Cubic CoPt3Al4 from first principles

This crystal was derived from CoAl (Pm-3m) by replacing 75% of the Co by Pt in an ordered pattern.

Method
Structure relaxed by r2SCAN in the program VASP. Also run on that structure: all-electron LDA (FLEUR). Relaxed separately: PBEsol (VASP) and the machine-learned potential PET-OMat-S.

Computing times, on virtual CPUs of a shared Intel Xeon server
Method | k-points | One run
r2SCAN (VASP) | 10×10×10 | not given
PBEsol (VASP) | 10×10×10 | not given
LDA (FLEUR) | 10×10×10 | 7 min on 4 CPUs
r2SCAN+SOC (VASP) | 10×10×10 | not given
PET-OMat-S | n/a | under 1 s on 1 CPU
PBEsol+DMFT (w2dynamics) | 14×14×14 | not given
One run is the wall time to compute the 8-atom cell from scratch, at fixed geometry with those k-points, plus any analysis of its bands, orbitals and charges, which differs between methods. DMFT's k-points and times are for primitive cells, which can have fewer atoms, and one run covers its bands and all the iterations of its loop.

r2SCAN tends to overstate a metal's moments. The density of states is a broadened average over interpolated bands, and can be 20% or more from the value at the Fermi level itself. Bulk CoPt3Al4 was computed with parallel spins. At its relaxed geometry under PBEsol, the lower of two antiparallel starts ends within 15 meV per magnetic atom, so the true order is left open. That test may not hold for r2SCAN, which finds much larger moments.

Properties
Property | Method and value
Formation energy (eV/atom) | r2SCAN gives −0.907, PBEsol gives −0.837, PET-OMat-S gives −0.836
Spin moment per atom (μB) | r2SCAN gives 0.20, PBEsol gives 0.13, LDA gives 0.08
Volume per atom (Å³) | r2SCAN gives 13.84, PBEsol gives 13.70, PET-OMat-S gives 14.11
Bulk modulus (GPa) | r2SCAN gives 195, PET-OMat-S gives 175
Density of states within 0.4 eV of E_F (states/eV per atom) | r2SCAN gives 0.28, PBEsol gives 0.45, LDA gives 0.50
Shear modulus (GPa) | r2SCAN gives 59, PET-OMat-S gives 46
Debye temperature from elasticity (K) | r2SCAN gives 319, PET-OMat-S gives 282

It has no band gap in r2SCAN. Dynamical mean-field theory (PBEsol+DMFT in w2dynamics; U = 7.3 eV and J = 0.88 eV on Co d) describes the paramagnet at 600 K. Such results depend on U and J. The paramagnet is a metal whose quasiparticles are damped, so its mass enhancement is rough. It has a mass enhancement of 1.8 and unscreened d moments of up to 0.7 μB.

Stability
At 0 K, PBEsol finds almost no stiffness against one strain. Its r2SCAN energy of mixing from CoAl and PtAl in the Pm-3m structure is −16 meV/atom.

Structure
Cubic, Im-3m (No. 229), with a = 6.050 Å
Al 8c (1/4, 1/4, 1/4)
Pt 6b (0, 0, 1/2)
Co 2a (0, 0, 0)